Relaxed structures: TeSe

The amount of Sb in TeSe was varied, by putting it in place of one Te atom (next to 2 Se) in cells of 24 and 12 atoms. In each cell the atoms and the lattice relaxed.

TeSe (P2), relaxed in PBEsol+D4 (our DFT code) (doubtful: it relaxed to a cell whose proportions differ from the given one's by over 8%):
{"group": "P2", "cell": {"a": 5.575, "b": 4.066, "c": 7.137, "beta": 91.1}, "sites": [["Se", "1c", 0.5, 0.2768, 0], ["Se", "2e", 0.1543, 0.3617, 0.3761], ["Te", "1d", 0.5, 0.7766, 0.5], ["Te", "2e", 0.1753, 0.8616, 0.8574]]}

TeSe (P2), relaxed in r2SCAN+D4 (our DFT code):
{"group": "P2", "cell": {"a": 5.471, "b": 4.404, "c": 7.843, "beta": 90.86}, "sites": [["Se", "1c", 0.5, 0.2409, 0], ["Se", "2e", 0.1555, 0.3796, 0.392], ["Te", "1d", 0.5, 0.7474, 0.5], ["Te", "2e", 0.1729, 0.8763, 0.8724]]}

TeSe (P2), relaxed in LDA (CP2K):
{"group": "P2", "cell": {"a": 5.535, "b": 4.131, "c": 7.292, "beta": 91.09}, "sites": [["Se", "1c", 0.5, 0.2778, 0], ["Se", "2e", 0.1527, 0.3603, 0.3774], ["Te", "1d", 0.5, 0.7758, 0.5], ["Te", "2e", 0.1757, 0.8629, 0.858]]}

Sb substituting for Te (next to 2 Se) in TeSe (P2), 8.33% Sb, relaxed in r2SCAN+D3(BJ) (our DFT code):
24
Lattice="0 7.7009 5.5162 0 7.6411 -5.4312 -8.6882 -0.0299 -5.4737" pbc="T T T"
Se -7.689 7.598 -9.099
Te -4.942 8.796 -7.438
Se -6.989 4.619 -7.183
Se -6.997 2.924 -5.462
Se -6.989 10.653 -5.504
Te -4.942 6.476 -5.249
Sb -5.272 3.816 -3.628
Se -3.354 7.62 -3.587
Se -7.689 7.674 -3.588
Te -5.402 11.487 -3.585
Se -6.997 4.708 -1.794
Se -2.636 4.702 -1.762
Te -4.927 8.689 -1.815
Te -0.569 8.674 -1.84
Se -2.687 12.339 -1.702
Se -2.687 2.993 -0.038
Se -2.636 10.63 0.022
Te -4.927 6.643 0.076
Te -0.569 6.658 0.1
Te -0.625 14.328 0.133
Te -1.053 3.845 1.846
Se -3.354 7.712 1.848
Te -1.013 11.516 1.888
Te -0.625 8.705 3.643

Sb substituting for Te (next to 2 Se) in TeSe (P2), 8.33% Sb, relaxed in rVV10 (VASP):
24
Lattice="0 7.6935 5.6208 0 7.673 -5.5889 -8.6933 -0.0103 -5.6048" pbc="T T T"
Se -7.61 7.664 -9.348
Te -4.935 8.828 -7.636
Se -7.048 4.703 -7.371
Se -7.048 10.639 -5.675
Se -7.063 2.909 -5.618
Te -4.935 6.514 -5.41
Sb -5.286 3.835 -3.729
Se -7.61 7.679 -3.698
Se -3.261 7.663 -3.696
Te -5.379 11.518 -3.713
Te -4.935 8.744 -1.886
Te -0.57 8.734 -1.908
Se -7.063 4.761 -1.839
Se -2.687 4.752 -1.812
Se -2.736 12.414 -1.775
Se -2.736 2.949 -0.061
Te -4.935 6.619 0.049
Se -2.687 10.611 -0.025
Te -0.57 6.629 0.071
Te -0.632 14.33 0.093
Te -1.024 3.845 1.876
Se -3.261 7.7 1.86
Te -0.987 11.528 1.892
Te -0.632 8.727 3.691

Sb substituting for Te (next to 2 Se) in TeSe (P2), 8.33% Sb, relaxed in PBEsol+D4 (our DFT code):
24
Lattice="0 7.2207 5.5164 0 7.2235 -5.5137 -8.1498 0.0014 -5.515" pbc="T T T"
Se -7.066 7.22 -9.219
Te -4.654 8.313 -7.516
Se -6.643 4.486 -7.255
Se -6.643 9.961 -5.611
Se -6.654 2.717 -5.538
Te -4.654 6.134 -5.349
Sb -4.888 3.612 -3.676
Te -4.973 10.834 -3.675
Se -7.066 7.228 -3.647
Se -2.973 7.226 -3.641
Te -4.665 8.271 -1.875
Te -0.567 8.262 -1.898
Se -6.654 4.507 -1.814
Se -2.562 4.519 -1.786
Se -2.603 11.709 -1.755
Se -2.603 2.735 -0.081
Se -2.562 9.926 -0.05
Te -4.665 6.174 0.04
Te -0.567 6.182 0.062
Te -0.632 13.421 0.071
Te -0.893 3.611 1.839
Se -2.973 7.219 1.805
Te -0.856 10.833 1.84
Te -0.632 8.244 3.61

Sb substituting for Te (next to 2 Se) in TeSe (P2), 8.33% Sb, relaxed in r2SCAN+D4 (our DFT code):
24
Lattice="0 7.7596 5.5122 0 7.6961 -5.4227 -8.7561 -0.0317 -5.4675" pbc="T T T"
Se -7.758 7.651 -9.085
Te -4.982 8.868 -7.43
Se -7.036 4.642 -7.174
Se -7.043 2.949 -5.454
Se -7.036 10.74 -5.494
Te -4.982 6.514 -5.238
Sb -5.317 3.843 -3.623
Se -7.758 7.73 -3.583
Se -3.395 7.665 -3.584
Te -5.451 11.571 -3.578
Se -7.043 4.737 -1.791
Se -2.651 4.729 -1.759
Te -4.961 8.743 -1.813
Te -0.572 8.729 -1.836
Se -2.701 12.423 -1.699
Se -2.701 3.022 -0.034
Se -2.651 10.716 0.026
Te -4.961 6.703 0.08
Te -0.572 6.716 0.103
Te -0.623 14.441 0.137
Te -1.07 3.875 1.845
Se -3.395 7.78 1.851
Te -1.033 11.602 1.89
Te -0.623 8.763 3.643

Sb substituting for Te (next to 2 Se) in TeSe (P2), 8.33% Sb, relaxed in LDA (CP2K):
24
Lattice="0 7.3541 5.4667 0 7.3666 -5.4795 -8.2733 0.0062 -5.4731" pbc="T T T"
Se -7.16 7.373 -9.155
Te -4.725 8.495 -7.474
Se -6.749 4.568 -7.189
Se -6.749 10.168 -5.594
Se -6.756 2.774 -5.501
Te -4.725 6.24 -5.31
Sb -4.977 3.684 -3.652
Te -5.045 11.045 -3.658
Se -7.16 7.362 -3.628
Se -3.006 7.357 -3.628
Te -4.729 8.424 -1.877
Te -0.574 8.423 -1.896
Se -6.756 4.595 -1.803
Se -2.613 4.601 -1.768
Se -2.655 11.93 -1.739
Se -2.655 2.793 -0.098
Se -2.613 10.121 -0.069
Te -4.729 6.299 0.04
Te -0.574 6.3 0.059
Te -0.635 13.679 0.058
Te -0.908 3.678 1.821
Se -3.006 7.366 1.791
Te -0.872 11.038 1.815
Te -0.635 8.398 3.571

Sb substituting for Te (next to 2 Se) in TeSe (P2), 16.7% Sb, relaxed in r2SCAN+D3(BJ) (our DFT code) (doubtful):
12
Lattice="4.3399 0.0779 5.4384 4.3399 -0.0779 -5.4384 -4.3399 7.6334 0.1084" pbc="T T T"
Te 3.351 3.765 -3.571
Se 0.951 7.548 -3.504
Te 3.728 1.011 -1.844
Se 1.741 4.628 -1.683
Se 1.704 2.926 0.035
Se 6.081 2.979 -0.021
Te -0.612 6.597 0.14
Te 3.67 6.481 0.293
Se 5.291 0.059 1.8
Sb 3.44 3.843 1.867
Te 3.67 1.204 3.441
Se 1.704 4.759 3.699

Sb substituting for Te (next to 2 Se) in TeSe (P2), 16.7% Sb, relaxed in rVV10 (VASP):
12
Lattice="4.3476 0.0504 5.5601 4.3476 -0.0504 -5.5601 -4.3476 7.6686 0.0718" pbc="T T T"
Te 3.364 3.801 -3.671
Se 1.073 7.626 -3.622
Te 3.743 1.055 -1.881
Se 1.67 4.712 -1.735
Se 1.637 2.896 -0.002
Se 6.018 2.94 -0.046
Te -0.605 6.597 0.099
Te 3.692 6.519 0.257
Se 5.42 0.025 1.84
Sb 3.439 3.851 1.889
Te 3.692 1.184 3.522
Se 1.637 4.807 3.78

Sb substituting for Te (next to 2 Se) in TeSe (P2), 16.7% Sb, relaxed in PBEsol+D4 (our DFT code):
12
Lattice="4.0731 0.0423 5.4617 4.0731 -0.0423 -5.4617 -4.0731 7.237 0.0646" pbc="T T T"
Se 5.169 -0.019 -3.619
Te 3.217 3.59 -3.609
Te 3.463 1.047 -1.853
Se 1.509 4.503 -1.706
Se 1.493 2.697 -0.011
Se 5.582 2.72 -0.05
Te -0.61 6.176 0.097
Te 3.442 6.146 0.226
Sb 3.289 3.633 1.853
Se 1.095 7.242 1.863
Te 3.442 1.12 3.48
Se 1.493 4.568 3.716

Sb substituting for Te (next to 2 Se) in TeSe (P2), 16.7% Sb, relaxed in r2SCAN+D4 (our DFT code):
12
Lattice="4.37 0.083 5.4391 4.37 -0.083 -5.4391 -4.37 7.6754 0.115" pbc="T T T"
Te 3.368 3.782 -3.569
Se 0.943 7.579 -3.5
Te 3.758 1.007 -1.847
Se 1.76 4.647 -1.679
Se 1.726 2.949 0.038
Se 6.13 3.001 -0.019
Te -0.612 6.64 0.149
Te 3.694 6.514 0.302
Se 5.313 0.068 1.802
Sb 3.46 3.865 1.871
Te 3.694 1.216 3.439
Se 1.726 4.782 3.703

Sb substituting for Te (next to 2 Se) in TeSe (P2), 16.7% Sb, relaxed in LDA (CP2K):
12
Lattice="4.1306 0.0364 5.4223 4.1306 -0.0364 -5.4223 -4.1306 7.3663 0.0538" pbc="T T T"
Se 5.256 -0.018 -3.597
Te 3.256 3.659 -3.588
Te 3.521 1.062 -1.844
Se 1.521 4.579 -1.69
Se 5.651 2.776 -0.063
Se 1.51 2.751 -0.019
Te -0.61 6.292 0.09
Te 3.49 6.248 0.222
Sb 3.324 3.695 1.834
Se 1.126 7.372 1.843
Te 3.49 1.143 3.447
Se 1.51 4.639 3.688
